Trigonal GeScSb3S7 from first principles

This crystal was derived from GeBiSb3Te7 (P3m1; itself made from GeSb4Te7 by substitution) by replacing Te by S, then replacing Bi by Sc.

How was it computed?
Structure relaxed by rVV10 in our DFT code. Also run on that structure: the hybrid B3LYP (VASP).

Computing times, on virtual CPUs of a shared Intel Xeon (Granite Rapids) server
Method | k-points | One run
rVV10 (our DFT code) | 8×8×1 | 70 s on 1 CPU
B3LYP (VASP) | 4×4×1 | not given
One run is the wall time to compute the 12-atom cell from scratch, at fixed geometry with those k-points, plus any analysis of its bands, orbitals and charges, which differs between methods.

The formation energy's elemental references include the S8 molecule. The geometry comes from the rVV10 functional, which tends to make lattice constants too large, by up to about 3%.

What does the calculation predict?
Property | rVV10 | B3LYP
Band gap (eV) | 0.69 | 1.60
Formation energy (eV/atom) | −0.706 | n/a
Volume per atom (Å³) | 23.75 | n/a
Bulk modulus (GPa) | 41 | n/a
Harmonic-mean electron mass (m_e) | 0.255 | n/a
Harmonic-mean hole mass (m_e) | 0.94 | n/a

In rVV10 the gap is direct; the valence edge is mainly S p; the conduction edge is mainly Sb p, Ge p and S s.

What is known of its stability?
At 0 K, rVV10 finds no imaginary vibration at the zone centre.

Where are the atoms?
The crystal is trigonal (P3m1). Its primitive cell in POSCAR format:
GeScSb3S7
1.0
3.9052 0 0
-1.9526 3.382 0
0 0 21.5755
Ge Sb S Sc
1 3 7 1
Direct
0 0 0.4984
0.6667 0.3333 0.9196
0.3333 0.6667 0.3379
0.6667 0.3333 0.6591
0.3333 0.6667 0.8528
0.6667 0.3333 0.1387
0 0 0.7275
0.6667 0.3333 0.4268
0.3333 0.6667 0.573
0 0 0.01
0 0 0.2708
0.3333 0.6667 0.0854

Sc has 6 S at 2.53 to 2.78 Å; Ge has 6 S at 2.73 to 2.77 Å; Sb has 6 S at 2.68 to 2.98 Å.